Trigonal ScTe2Sb3Se from first principles

ScTe2Sb3Se was modelled from ScTe2Bi3Se (R3m; itself made from Bi4Te3 by substitution) by replacing Bi by Sb.

The geometry is from PBE+D3(BJ) (420 eV cutoff) under symmetry constraints. Single-point runs followed with r2SCAN+D3(BJ).

Computing times, on virtual CPUs of a shared Intel Xeon (Granite Rapids) server
Method | k-points | One run
PBE+D3(BJ) | 11×11×11 | 4.7 min on 2 CPUs
r2SCAN+D3(BJ) | 11×11×11 | 2.9 min on 2 CPUs
One run is the wall time to compute the 7-atom cell from scratch, at fixed geometry with those k-points, plus any analysis of its bands, orbitals and charges, which differs between methods.

The cell's proportions changed by 26% as it relaxed. The density of states is a broadened average over interpolated bands, and can be 20% or more from the value at the Fermi level itself. The orbitals' densities at the program's own Fermi level add up to more than the PBE+D3(BJ) density of states. Two such values in three are over 10% too low, and some by half.

{"space_group": "R3m (No. 160, hexagonal axes)", "abc_angstrom": [4.163, 4.163, 39.036], "angles": [90, 90, 120], "sites": [["Sc", "3a", 0, 0, 0.1459], ["Se", "3a", 0, 0, 0.5729], ["Te", "3a", 0, 0, 0.0016], ["Te", "3a", 0, 0, 0.4342], ["Sb", "3a", 0, 0, 0.2778], ["Sb", "3a", 0, 0, 0.7137], ["Sb", "3a", 0, 0, 0.8539]]}

Property | PBE+D3(BJ) | r2SCAN+D3(BJ)
Formation energy (eV/atom) | −0.248 | n/a
Volume per atom (Å³) | 27.90 | n/a
Density of states at E_F (states/eV per atom) | 0.17 | 0.11

It has no band gap in PBE+D3(BJ), and the states at the Fermi level are mainly Sb p and Sc d.